Relaxed structures: Hf3C2N

Films of Hf3C2N with (110) faces were cut to different thicknesses. Each has the bulk's composition, and bare surfaces. Indices refer to the conventional cell of the ordered crystal (I4/mmm). On the cubic axes of the simpler crystal in which C and N aren't told apart, (110) is of the type {100}. The in-plane lattice was held at the bulk's, and all atoms relaxed.

The (110) surface of Hf3C2N (I4/mmm), 4.6 Å film, relaxed in PBEsol (VASP):
12
Lattice="4.5672 0 0 -2.2836 6.8593 0 0 0 15.2837" pbc="T T F"
N 0 0 6.542
C 2.284 2.272 6.495
C 0 4.587 6.495
Hf 2.284 0 6.596
Hf 0 2.285 6.574
Hf 2.284 4.574 6.574
Hf 0 0 8.688
N 2.284 0 8.741
Hf 2.284 2.285 8.71
Hf 0 4.574 8.71
C 0 2.272 8.788
C 2.284 4.587 8.788

The (110) surface of Hf3C2N (I4/mmm), 6.9 Å film, relaxed in PBEsol (VASP):
18
Lattice="4.5672 0 0 -2.2836 6.8593 0 0 0 17.5674" pbc="T T F"
N 0 0 6.53
C 2.284 2.269 6.461
C 0 4.59 6.461
Hf 2.284 0 6.63
Hf 0 2.277 6.583
Hf 2.284 4.583 6.583
Hf 0 0 8.784
N 2.284 0 8.784
C 0 2.271 8.784
Hf 2.284 2.305 8.784
Hf 0 4.554 8.784
C 2.284 4.588 8.784
Hf 2.284 0 10.937
N 0 0 11.037
Hf 0 2.277 10.985
Hf 2.284 4.583 10.985
C 2.284 2.269 11.106
C 0 4.59 11.106

The (110) surface of Hf3C2N (I4/mmm), 9.1 Å film, relaxed in PBEsol (VASP):
24
Lattice="4.5672 0 0 -2.2836 6.8593 0 0 0 19.8512" pbc="T T F"
C 2.284 2.266 6.452
C 0 4.594 6.452
N 0 0 6.57
Hf 2.284 0 6.627
Hf 0 2.279 6.579
Hf 2.284 4.581 6.579
N 2.284 0 8.75
Hf 0 0 8.819
C 0 2.268 8.758
Hf 2.284 2.305 8.804
Hf 0 4.554 8.804
C 2.284 4.591 8.758
Hf 2.284 0 11.033
Hf 0 2.305 11.047
Hf 2.284 4.554 11.047
N 0 0 11.101
C 2.284 2.268 11.093
C 0 4.591 11.093
Hf 0 0 13.224
N 2.284 0 13.281
Hf 2.284 2.279 13.272
Hf 0 4.581 13.272
C 0 2.266 13.399
C 2.284 4.594 13.399
